Computed properties of In5AlN4As2 (Cm)

This crystal was derived from In5AlN4P2 (Cm; itself made from InN by substitution) by replacing P by As.

PBE: plane-wave DFT (VASP), gave the structure
PET-MAD-S 1.6: machine-learned potential, relaxed for itself

Computing times, on virtual CPUs of a shared server
Method | k-points | One run
PBE (VASP) | 8×8×4 | 2.5 min on 16 CPUs
SCAN (VASP) | 8×8×4 | 11 min on 12 CPUs
PET-MAD-S 1.6 | n/a | under 1 s on 1 CPU
One run is the wall time to compute the 12-atom cell from scratch, at fixed geometry with those k-points, plus any analysis of its bands, orbitals and charges, which differs between methods.

The density of states is a broadened average over interpolated bands, and can be 20% or more from the value at the Fermi level itself.

data_In5AlN4As2
_symmetry_space_group_name_H-M 'Cm'
_symmetry_Int_Tables_number 8
_cell_length_a 14.071
_cell_length_b 3.655
_cell_length_c 9.049
_cell_angle_alpha 90
_cell_angle_beta 106.16
_cell_angle_gamma 90
loop_
_atom_site_label
_atom_site_fract_x
_atom_site_fract_y
_atom_site_fract_z
N1 0.5291 0 0.1904
N2 0.9065 0 0.4289
N3 0.1635 0 0.4623
N4 0.573 0 0.7513
Al1 0.0892 0 0.2531
As1 0.8606 0 0.797
As2 0.2182 0 0.1154
In1 0.7179 0 0.9149
In2 0.4009 0 0.2911
In3 0.762 0 0.4982
In4 0.0516 0 0.6091
In5 0.4875 0 0.9283

At 0 K, PET-MAD-S 1.6 finds no imaginary vibration in a supercell of 24 atoms.

Method | Formation energy (eV/atom) | Volume per atom (Å³) | Bulk modulus (GPa) | Density of states within 0.4 eV of E_F (states/eV per atom)
PBE | −0.013 | 18.62 | n/a | 0.10
PET-MAD-S 1.6 | −0.194 | 18.00 | 101 | n/a

It has no band gap in PBE.